Computed properties of Ir7Ni3 (C2/m)

The starting structure is a calculated one from the Alexandria database (agm005535783).

How was it computed?
Structure relaxed by PBEsol in the program VASP. Also run on that structure: r2SCAN (VASP). Relaxed separately: the machine-learned potential SevenNet-0.

Computing times, on virtual CPUs of a shared Intel Xeon server
Method | k-points | One run
PBEsol (VASP) | 9×9×7 | 3.4 min on 16 CPUs
r2SCAN (VASP) | 9×9×7 | 18 min on 16 CPUs
SevenNet-0 | n/a | under 1 s on 1 CPU
One run is the wall time to compute the 10-atom cell from scratch, at fixed geometry with those k-points, plus any analysis of its bands, orbitals and charges, which differs between methods.

The spins were started parallel, and another order may lie lower. The k-mesh alone can make changes of about 3% in the density of states, so its trend here is hardly resolved.

What does the calculation predict?
Property | Method and value
Formation energy (eV/atom) | PBEsol gives 0.074, SevenNet-0 gives 0.025
Spin moment per atom (μB) | PBEsol gives 0.10, r2SCAN gives 0.44
Volume per atom (Å³) | PBEsol gives 13.12, SevenNet-0 gives 13.54
Bulk modulus (GPa) | SevenNet-0 gives 305

It has no band gap in PBEsol, and the states at the Fermi level are mainly Ir d and Ni d. In Quantum ESPRESSO, PBEsol converged to another spin state. With 13×13×9 k-points in place of 9×9×7, PBEsol gives a spin moment per atom of 0.13 μB.

What is known of its stability?
At 0 K, SevenNet-0 finds no imaginary vibration in a supercell of 80 atoms. In PBEsol it is unstable against its elements.

Where are the atoms?
The crystal is monoclinic (C2/m). Its primitive cell in extended XYZ format, in Å:
10
Lattice="1.8749 6.7572 0.0001 -1.8749 6.7572 0.0001 0 -1.0973 5.1795" pbc="T T T"
Ni 0 0 0
Ni 0 1.988 3.12
Ni 0 10.429 2.06
Ir 0 -0.549 2.59
Ir 0 2.616 0.578
Ir 0 9.801 4.602
Ir 0 4.598 3.586
Ir 0 7.819 1.594
Ir 0 5.207 0.995
Ir 0 7.21 4.185